Monoclinic Sc2Si3Ge from first principles

This crystal was modelled from ScGe2 (Cmcm) by replacing 75% of the Ge by Pb in an ordered pattern, then replacing Pb by Si.

Method
We optimised the atoms and lattice with plane-wave r2SCAN in our DFT code, keeping the symmetry. For comparison we relaxed it with PBEsol (our DFT code) and the machine-learned potential PET-OMat-S.

Computing times, on virtual CPUs of a shared AMD EPYC server
Method | k-points | One run
r2SCAN (our DFT code) | 10×10×5 | 87 s on 1 CPU
r2SCAN (VASP) | 10×10×5 | not given
PBEsol (our DFT code) | 10×10×5 | 48 s on 1 CPU
r2SCAN+SOC (our DFT code) | 10×10×5 | 1.9 min on 2 CPUs
MGGAC (VASP) | 10×10×5 | not given
HSE06 (our DFT code) | 8×8×4 | 2 min on 2 CPUs
HISS (our DFT code) | 8×8×4 | 1.7 min on 2 CPUs
PET-OMat-S | n/a | under 1 s on 1 CPU
One run is the wall time to compute the 6-atom cell from scratch, at fixed geometry with those k-points, plus any analysis of its bands, orbitals and charges, which differs between methods.

To within 0.02 Å, the relaxed crystal has the higher symmetry Amm2. In a test of crystals so near a higher symmetry, about one in twenty had stopped over 1 meV per atom short of its minimum. The density of states is a broadened average over interpolated bands, and can be 20% or more from the value at the Fermi level itself.

Structure
The crystal is monoclinic (Pm). Its primitive cell in fractional coordinates:
a, b, c = 3.784, 3.693, 7.646 Å; α, β, γ = 90°, 104.31°, 90°
Sc 0.1021 0.75 0.2041
Sc 0.898 0.25 0.796
Si 0.4501 0.75 0.9
Si 0.5499 0.25 0.0999
Si 0.749 0.75 0.4981
Ge 0.251 0.25 0.5019

Properties
Method | Formation energy (eV/atom) | Volume per atom (Å³) | Bulk modulus (GPa) | Density of states at E_F (states/eV per atom)
r2SCAN | −0.534 | 17.26 | n/a | 0.35
PBEsol | −0.627 | 16.63 | n/a | 0.35
PET-OMat-S | −0.527 | 17.32 | 86 | n/a

It has no band gap in r2SCAN, and the states at the Fermi level are mainly Sc d and Si p. It has none in HSE06 or HISS either.

Stability
At 0 K, PET-OMat-S finds no imaginary vibration in a supercell of 24 atoms.